Crystal record: Co5Cu3 (P-6m2)

Co5Cu3 was built from Co5Pd3 (P-6m2; itself made from Co by substitution) by replacing Pd by Cu.

VASP relaxed the cell in PBE, with PBE PAW potentials (Co, Cu), a 500 eV cutoff, Gaussian smearing of 0.1 eV. A copy was also relaxed with the machine-learned potential PET-OMat-S.

Computing times, on virtual CPUs of a shared server
Method | k-points | One run
PBE (VASP) | 17×17×2 | 3.3 min on 6 CPUs
PET-OMat-S | n/a | under 1 s on 1 CPU
One run is the wall time to compute the 8-atom cell from scratch, at fixed geometry with those k-points, plus any analysis of its bands, orbitals and charges, which differs between methods.

The density of states is a broadened average over interpolated bands, and can be 20% or more from the value at the Fermi level itself. The spins were started parallel, and another order may lie lower.

Property | Method and value
Formation energy (eV/atom) | PBE gives 0.041, PET-OMat-S gives 0.040
Spin moment per atom (μB) | PBE gives 1.01
Volume per atom (Å³) | PBE gives 11.27, PET-OMat-S gives 11.20
Bulk modulus (GPa) | PET-OMat-S gives 167
Density of states at E_F (states/eV per atom) | PBE gives 0.83

It has no band gap in PBE, and the states at the Fermi level are mainly Co d.

At 0 K, PET-OMat-S finds no imaginary vibration at the zone centre. In PBE it is unstable against its elements.

The crystal is hexagonal (P-6m2). Its primitive cell in extended XYZ format, in Å:
8
Lattice="0 1.2552 -2.174 0 1.2552 2.174 16.5173 0 0" pbc="T T T"
Co 10.28 0 0
Co 12.257 1.255 0.725
Co 4.26 1.255 0.725
Co 6.237 0 0
Co 8.259 1.255 -0.725
Cu 14.378 0 0
Cu 0 1.255 -0.725
Cu 2.139 0 0